Relaxed structures: Tl

One point defect at a time was put into strained Tl: O interstitial; B interstitial. The perfect cell has 36 atoms. Its lattice was held, and the atoms relaxed.

Tl (P63/mmc), under -1% of biaxial strain in the (0001) plane, relaxed in PBE:
{"group": "P6_3/mmc", "cell": {"a": 3.581, "c": 5.593}, "sites": [["Tl", "2c", "1/3", "2/3", 0.25]]}

Tl (P63/mmc), under -1% of biaxial strain in the (0001) plane, relaxed in r2SCAN:
{"group": "P6_3/mmc", "cell": {"a": 3.581, "c": 5.463}, "sites": [["Tl", "2c", "1/3", "2/3", 0.25]]}

A neutral O interstitial in Tl (P63/mmc), under -1% of biaxial strain in the (0001) plane, 36-atom cell, relaxed in PBE:
{"group": "P-3m1", "cell": {"a": 10.743, "c": 11.187}, "sites": [["O", "1a", 0, 0, 0], ["Tl", "6i", 0.1077, 0.5538, 0.6296], ["Tl", "6i", 0.1105, 0.2209, 0.6236], ["Tl", "6i", 0.1119, 0.5559, 0.1238], ["Tl", "6i", 0.1128, 0.2256, 0.1292], ["Tl", "6i", 0.2222, 0.4444, 0.8747], ["Tl", "6i", 0.224, 0.4481, 0.3817]]}

A neutral O interstitial in Tl (P63/mmc), under -1% of biaxial strain in the (0001) plane, 36-atom cell, relaxed in r2SCAN:
{"group": "P-3m1", "cell": {"a": 10.743, "c": 10.926}, "sites": [["O", "1a", 0, 0, 0], ["Tl", "6i", 0.1068, 0.5534, 0.6297], ["Tl", "6i", 0.1101, 0.2203, 0.6239], ["Tl", "6i", 0.1121, 0.5561, 0.1242], ["Tl", "6i", 0.1125, 0.225, 0.1287], ["Tl", "6i", 0.2221, 0.4443, 0.8742], ["Tl", "6i", 0.2242, 0.4485, 0.3831]]}

A neutral B interstitial in Tl (P63/mmc), under -1% of biaxial strain in the (0001) plane, 36-atom cell, relaxed in PBE:
{"group": "P-3m1", "cell": {"a": 10.743, "c": 11.187}, "sites": [["B", "1a", 0, 0, 0], ["Tl", "6i", 0.1099, 0.5549, 0.627], ["Tl", "6i", 0.1102, 0.5551, 0.1233], ["Tl", "6i", 0.1114, 0.2227, 0.6223], ["Tl", "6i", 0.1128, 0.2256, 0.1309], ["Tl", "6i", 0.2218, 0.4435, 0.8744], ["Tl", "6i", 0.2231, 0.4462, 0.3759]]}

A neutral B interstitial in Tl (P63/mmc), under -1% of biaxial strain in the (0001) plane, 36-atom cell, relaxed in r2SCAN:
{"group": "P-3m1", "cell": {"a": 10.743, "c": 10.926}, "sites": [["B", "1a", 0, 0, 0], ["Tl", "6i", 0.1098, 0.5549, 0.6272], ["Tl", "6i", 0.11, 0.555, 0.1234], ["Tl", "6i", 0.1115, 0.2229, 0.622], ["Tl", "6i", 0.1127, 0.2254, 0.1318], ["Tl", "6i", 0.2216, 0.4432, 0.8746], ["Tl", "6i", 0.2232, 0.4464, 0.3765]]}
